Monoclinic Ba2Mg3Pt2 from first principles

The starting structure is a calculated one from the Alexandria database (agm005555499).

How was it computed?
The geometry is from r2SCAN (VASP, 520 eV cutoff) under symmetry constraints. Values from PBEsol (VASP) and the machine-learned potential MACE-MPA-0 follow a separate relaxation.

Computing times, on virtual CPUs of a shared Intel Xeon server
Method | k-points | One run
r2SCAN (VASP) | 10×10×5 | not given
r2SCAN (GPAW) | 10×10×5 | 12 min on 8 CPUs
PBEsol (VASP) | 10×10×5 | not given
MACE-MPA-0 | n/a | under 1 s on 1 CPU
One run is the wall time to compute the 7-atom cell from scratch, at fixed geometry with those k-points, plus any analysis of its bands, orbitals and charges, which differs between methods.

The density of states is a broadened average over interpolated bands, and can be 20% or more from the value at the Fermi level itself.

Where are the atoms?
The crystal is monoclinic (C2/m). Its primitive cell in POSCAR format:
Ba2Mg3Pt2
1.0
5.8782 -2.1852 -0.0094
5.8782 2.1852 -0.0094
-3.7508 0 7.2282
Mg Ba Pt
3 2 2
Direct
0 0 0
0.1553 0.1553 0.4268
0.8447 0.8447 0.5732
0.3616 0.3616 0.2253
0.6384 0.6384 0.7747
0.362 0.362 0.7841
0.638 0.638 0.2159

What is known of its stability?
At 0 K, MACE-MPA-0 finds no imaginary vibration in a supercell of 56 atoms.

What does the calculation predict?
Property | r2SCAN | PBEsol | MACE-MPA-0
Formation energy (eV/atom) | −0.643 | −0.576 | −0.600
Volume per atom (Å³) | 26.51 | 25.53 | 27.04
Bulk modulus (GPa) | n/a | n/a | 39
Density of states at E_F (states/eV per atom) | 0.45 | 0.47 | n/a

It has no band gap in r2SCAN.